RuRhNi (P3m1)

This crystal was modelled from RuCoNi (P3m1; itself made from Co by substitution) by replacing Co by Rh.

The geometry is from PBE (VASP, 500 eV cutoff) under symmetry constraints. Single-point runs followed with r2SCAN (VASP). Values from the machine-learned potential PET-OMat-S follow a separate relaxation.

Computing times, on virtual CPUs of a shared server
Method | k-points | One run
PBE (VASP) | 18×18×7 | 4.9 min on 1 CPU
r2SCAN (VASP) | 18×18×7 | 7.4 min on 4 CPUs
PET-OMat-S | n/a | under 1 s on 1 CPU
One run is the wall time to compute the 3-atom cell from scratch, at fixed geometry with those k-points, plus any analysis of its bands, orbitals and charges, which differs between methods.

In a related crystal, the spin moment per atom still moved on a denser k-mesh. The plasma energy is the unscreened one, from the bands' slopes on the Fermi surface, which was sampled on a fine grid of its own, and not on the k-mesh. It is not the plasmon's energy, which is shifted by transitions between bands. Among metals that have been measured, Drude fits to optical data mostly come within 10% of such values for simple and noble metals. They are up to about 40% lower for transition metals and their compounds, and lower still for strongly correlated ones. The mean over directions is a root mean square. The spins were started parallel, and another order may lie lower.

The crystal is trigonal (P3m1). Its primitive cell in POSCAR format:
RuRhNi
1.0
2.664 0 0
-1.332 2.3071 0
0 0 6.3833
Rh Ni Ru
1 1 1
Direct
0 0 0.998
0.6667 0.3333 0.6625
0.3333 0.6667 0.3395

Property | Method and value
Formation energy (eV/atom) | PBE gives 0.092, PET-OMat-S gives 0.095
Spin moment per atom (μB) | PBE gives 0.11, r2SCAN gives 0.31
Volume per atom (Å³) | PBE gives 13.08, PET-OMat-S gives 13.03
Drude plasma energy (mean over directions), in eV | PBE gives 6.89

It has no band gap in PBE, and the states at the Fermi level are mainly Ni d, Ru d and Rh d.

At 0 K, PET-OMat-S finds no imaginary vibration in a supercell of 48 atoms. In PBE it is unstable against its elements.